Crystal record: W3Pt2Ni (P4/mmm)

W3Pt2Ni was modelled from Fe3Pt2Ni (P4/mmm; itself made from FePt by substitution) by replacing Fe by W.

Our DFT code relaxed the cell in r2SCAN, with our DFT code's soft PAW datasets, plane waves to 500 eV, Gaussian smearing of 0.1 eV. A copy was also relaxed with the hybrid HSE06 (our DFT code), PBEsol (our DFT code) and the machine-learned potential PET-OMat-S.

Computing times, on virtual CPUs of a shared AMD EPYC server
Method | k-points | One run
r2SCAN (our DFT code) | 13×13×3 | 33 s on 1 CPU
r2SCAN (VASP) | 13×13×3 | not given
PBEsol (our DFT code) | 13×13×3 | 28 s on 1 CPU
r2SCAN+SOC (VASP) | 13×13×3 | not given
r2SCAN+rVV10 (our DFT code) | 13×13×3 | 21 s on 1 CPU
HSE12s (our DFT code) | 11×11×3 | 44 s on 4 CPUs
HSE06 (our DFT code) | 11×11×3 | 32 s on 4 CPUs
PET-OMat-S | n/a | under 1 s on 1 CPU
PBEsol+DMFT (w2dynamics) | 18×18×4 | not given
One run is the wall time to compute the 6-atom cell from scratch, at fixed geometry with those k-points, plus any analysis of its bands, orbitals and charges, which differs between methods. DMFT's k-points and times are for primitive cells, which can have fewer atoms, and one run covers its bands and all the iterations of its loop.

The properties listed below are for a state with no moment on Ni. HSE06 tends to make a metal's bands too wide and its moments too large, so a GGA is often nearer to measurement. The density of states is a broadened average over interpolated bands, and can be 20% or more from the value at the Fermi level itself.

data_W3Pt2Ni
_symmetry_space_group_name_H-M 'P4/mmm'
_symmetry_Int_Tables_number 123
_cell_length_a 2.705
_cell_length_b 2.705
_cell_length_c 11.925
_cell_angle_alpha 90
_cell_angle_beta 90
_cell_angle_gamma 90
loop_
_atom_site_label
_atom_site_fract_x
_atom_site_fract_y
_atom_site_fract_z
W1 0 0 0.15
W2 0 0 0.5
Ni1 0.5 0.5 0
Pt1 0.5 0.5 0.3268

At 0 K, r2SCAN finds no imaginary vibration at the zone centre.

Property | Method and value
Formation energy (eV/atom) | r2SCAN gives −0.081, HSE06 gives −0.064, PBEsol gives −0.129, PET-OMat-S gives −0.096
Volume per atom (Å³) | r2SCAN gives 14.54, HSE06 gives 14.41, PBEsol gives 14.37, PET-OMat-S gives 14.85
Bulk modulus (GPa) | PBEsol gives 313, PET-OMat-S gives 269
Density of states at E_F (states/eV per atom) | r2SCAN gives 0.67, HSE06 gives 0.49, PBEsol gives 0.71
Shear modulus (GPa) | PBEsol gives 155, PET-OMat-S gives 121
Debye temperature from elasticity (K) | PBEsol gives 387, PET-OMat-S gives 345

It has no band gap in r2SCAN, and the states at the Fermi level are mainly W d and Ni d. It has none in HSE12s or HSE06 either. The force field EAM disagrees on the shear modulus, giving 41 GPa. Dynamical mean-field theory (PBEsol+DMFT in w2dynamics; U = 8.5 eV and J = 0.93 eV on Ni d) describes the paramagnet at 600 K. Such results depend on U and J. The paramagnet is a Fermi liquid. It has a mass enhancement of 1.1 and no large unscreened d moment.